Relaxed structures: TiSi

Biaxial strain was applied to TiSi in the (001) plane. Positive strain is tensile. The atoms and the rest of the lattice relaxed, so that the only stress is the imposed one.

TiSi (Cmmm), +0.75% biaxial strain in the (001) plane, relaxed in PBEsol:
{"group": "Cmmm", "cell": {"a": 3.658, "b": 4.137, "c": 3.763}, "sites": [["Si", "2d", 0, 0, 0.5], ["Ti", "2b", 0, 0.5, 0]]}

TiSi (Cmmm), +1.5% biaxial strain in the (001) plane, relaxed in PBEsol:
{"group": "Cmmm", "cell": {"a": 3.686, "b": 4.167, "c": 3.742}, "sites": [["Si", "2d", 0, 0, 0.5], ["Ti", "2b", 0, 0.5, 0]]}

TiSi (Cmmm), +2.25% biaxial strain in the (001) plane, relaxed in PBEsol:
{"group": "Cmmm", "cell": {"a": 3.713, "b": 4.198, "c": 3.72}, "sites": [["Si", "2d", 0, 0, 0.5], ["Ti", "2b", 0, 0.5, 0]]}

TiSi (Cmmm), +2.25% biaxial strain in the (001) plane, other dimensions held, relaxed in PBEsol:
{"group": "Cmmm", "cell": {"a": 3.713, "b": 4.198, "c": 3.785}, "sites": [["Si", "2d", 0, 0, 0.5], ["Ti", "2b", 0, 0.5, 0]]}
